Crystal record: HfTi3C4 (Cmce)

HfTi3C4 was derived from TiC (Fm-3m) by relaxing it anew from the NiAs type structure, then replacing 25% of the Ti by Hf in an ordered pattern.

We optimised the atoms and lattice with plane-wave r2SCAN in VASP, keeping the symmetry. For comparison we relaxed it with PBEsol (GPAW) and the machine-learned potential PET-OMat-S.

Computing times, on virtual CPUs of a shared AMD EPYC server
Method | k-points | One run
r2SCAN (VASP) | 6×6×6 | not given
r2SCAN (GPAW) | 6×6×6 | 9.5 min on 8 CPUs
PBEsol (GPAW) | 6×6×6 | 4.2 min on 8 CPUs
PET-OMat-S | n/a | under 1 s on 1 CPU
One run is the wall time to compute the 16-atom cell from scratch, at fixed geometry with those k-points, plus any analysis of its bands, orbitals and charges, which differs between methods.

The formation energy's elemental references include diamond-cubic C. The density of states is a broadened average over interpolated bands, and can be 20% or more from the value at the Fermi level itself.

Formation energy (eV/atom): r2SCAN gives −0.573, PBEsol gives −0.409, PET-OMat-S gives −0.406
Volume per atom (Å³): r2SCAN gives 11.40, PBEsol gives 11.18, PET-OMat-S gives 11.44
Bulk modulus (GPa): PET-OMat-S gives 219
Density of states within 0.4 eV of E_F (states/eV per atom): r2SCAN gives 0.23, PBEsol gives 0.26

It has no band gap in r2SCAN, and the states at the Fermi level are mainly Ti d and C p.

At 0 K, PET-OMat-S finds it unstable, with imaginary vibration at the zone centre (down to 60i cm⁻¹). Its r2SCAN energy of mixing from TiC and HfC in the P63/mmc structure is +31 meV/atom.

data_HfTi3C4
_symmetry_space_group_name_H-M 'Cmce'
_symmetry_Int_Tables_number 64
_cell_length_a 6.217
_cell_length_b 10.737
_cell_length_c 5.465
_cell_angle_alpha 90
_cell_angle_beta 90
_cell_angle_gamma 90
loop_
_atom_site_label
_atom_site_fract_x
_atom_site_fract_y
_atom_site_fract_z
Hf1 0 0 0
Ti1 0 0 0.5
Ti2 0.25 0.25 0
C1 0.25 0.4128 0.25
C2 0 0.1691 0.2578